Orthorhombic Mn2PbSb3O8 from first principles

The starting structure is that of Fe2PbSb3O8 (Ama2), with Fe replaced by Mn.

Method
VASP relaxed the atoms and the lattice in PBE+U, with PBE PAW potentials (O, Mn_pv, Sb, Pb_d), a 520 eV cutoff, Gaussian smearing of 0.05 eV, U = 3.9 eV on Mn d and 4×3×3 k-points along the computed cell's own vectors. r2SCAN was run once at that geometry, with no U, from the same starting spins. The spins are collinear and spin–orbit coupling is left out, so no moment has an orbital part. An atom's moment is the part within a sphere round it, so the atoms' moments needn't add up to the cell's. In a test, such moments on V to Ni lay typically 0.2 to 0.4 μB from measured ordered moments. In a test, a search of spin orders like the one below ended with antiparallel spins for three in four known antiferromagnets, and with parallel ones for seven in eight ferromagnets.

Computing times, on virtual CPUs of a shared Intel Xeon server
Method | k-points | Work | Runs | Total CPU time
PBE+U (VASP) | 4×3×3 | 1 cell of 28 atoms, relaxed | 6 | 3.9 h
r2SCAN (VASP) | 4×3×3 | 1 cell of 28 atoms, fixed geometry | 1 | 81 min
A total includes any relaxation, mostly from another method's geometry, and further runs for band edges, spin states, other properties or references, whose cells and meshes can differ.

The PBE+U formation energy is against the pure elements, each relaxed by the same method but with no U on Mn. It includes the fitted corrections of Wang et al. (2021) that the Materials Project uses: −0.687 eV for each O and −1.668 eV for each Mn. In a test on known compounds, such values lay typically 0.05 eV per atom from measured enthalpies, and over 0.18 in one case of ten. It doesn't show whether the crystal is stable against other compounds.

Results
Net spin moment of the 28-atom cell: PBE+U gives 0.00 μB, r2SCAN gives 0.00 μB
Formation energy: PBE+U gives −1.825 eV/atom
Volume: PBE+U gives 16.95 Å³ per atom

In PBE+U the state given has antiparallel spins that cancel, and a gap at the computed k-points. Its spins started with sizes of 5 μB on Mn. The crystal was first relaxed from a start with parallel spins, and two other patterns of signs were then tried at that geometry. The lower lay 18 meV per atom of Mn below the first state, so it was relaxed in its turn and is the one given. The first had parallel spins, with a net moment of 18.00 μB for this cell. An order that wasn't tried may lie lower. The relaxation kept the symmetry of the atoms and their starting spins. Any distortions of under 0.02 Å were then averaged out.

Structure
The crystal is orthorhombic (Ama2). Its 28-atom cell in extended XYZ format, in Å:
28
Lattice="6.0618 0 0 0 6.1489 6.368 0 -6.1489 6.368" pbc="T T T"
O 3.031 0 10.41
O 0.069 -2.188 6.381
O 3.1 2.188 6.381
O 0 0 10.41
O 2.962 -2.188 6.381
O 5.993 2.188 6.381
O 0 0 2.262
O 3.031 0 2.262
O 1.515 -0.283 4.779
O 4.546 4.79 6.454
O 1.515 -4.79 6.454
O 4.546 0.283 4.779
O 1.515 0.318 7.919
O 4.546 -4.937 6.205
O 1.515 4.937 6.205
O 4.546 -0.318 7.919
Mn 3.031 0 6.353
Mn 0 0 12.669
Mn 3.031 0 12.669
Mn 0 0 6.353
Sb 4.546 0.93 9.426
Sb 1.515 -0.93 9.426
Sb 1.515 -3.041 5.359
Sb 4.546 -0.932 3.252
Sb 1.515 0.932 3.252
Sb 4.546 3.041 5.359
Pb 1.515 3.113 7.669
Pb 4.546 -3.113 7.669

Spin moments in μB, in the same order of atoms:
PBE+U: −0.02 0.00 0.00 0.02 0.00 0.00 0.02 −0.02 0.00 0.00 0.00 0.00 0.00 0.00 0.00 0.00 4.59 3.90 −3.90 −4.59 0.00 0.00 0.00 0.00 0.00 0.00 0.00 0.00
r2SCAN: −0.03 −0.01 0.01 0.03 0.01 −0.01 0.03 −0.03 0.00 0.00 0.00 0.00 0.00 0.00 0.00 0.00 4.48 3.78 −3.78 −4.48 0.00 0.00 0.00 0.00 0.00 0.00 0.00 0.00